Relaxed structures: Ni3Au4

In Ni3Au4, the spins of the Ni atoms were started parallel, alternating in sign from one plane of Ni to the next, or absent. The atoms, the lattice and the sizes of the moments relaxed in each state.

Ni3Au4 (I4/mmm), spins ferromagnetic, relaxed in PBEsol (VASP):
{"group": "I4/mmm", "cell": {"a": 2.846, "c": 24.464}, "sites": [["Au", "4e", 0, 0, 0.1546], ["Au", "4e", 0, 0, 0.4311], ["Ni", "2a", 0, 0, 0], ["Ni", "4e", 0, 0, 0.2756]]}

Ni3Au4 (I4/mmm), spins alternating (100) planes, relaxed in PBEsol (VASP):
{"group": "I4/mmm", "cell": {"a": 2.886, "c": 23.767}, "sites": [["Au", "4e", 0, 0, 0.155], ["Au", "4e", 0, 0, 0.4311], ["Ni", "2a", 0, 0, 0], ["Ni", "4e", 0, 0, 0.275]]}

Ni3Au4 (I4/mmm), spins alternating (110) planes, relaxed in PBEsol (VASP):
{"group": "I4/mmm", "cell": {"a": 2.859, "c": 24.213}, "sites": [["Au", "4e", 0, 0, 0.155], ["Au", "4e", 0, 0, 0.431], ["Ni", "2a", 0, 0, 0], ["Ni", "4e", 0, 0, 0.2753]]}

Ni3Au4 (I4/mmm), no spin, relaxed in PBEsol (VASP):
{"group": "I4/mmm", "cell": {"a": 2.868, "c": 24.066}, "sites": [["Au", "4e", 0, 0, 0.155], ["Au", "4e", 0, 0, 0.431], ["Ni", "2a", 0, 0, 0], ["Ni", "4e", 0, 0, 0.2752]]}
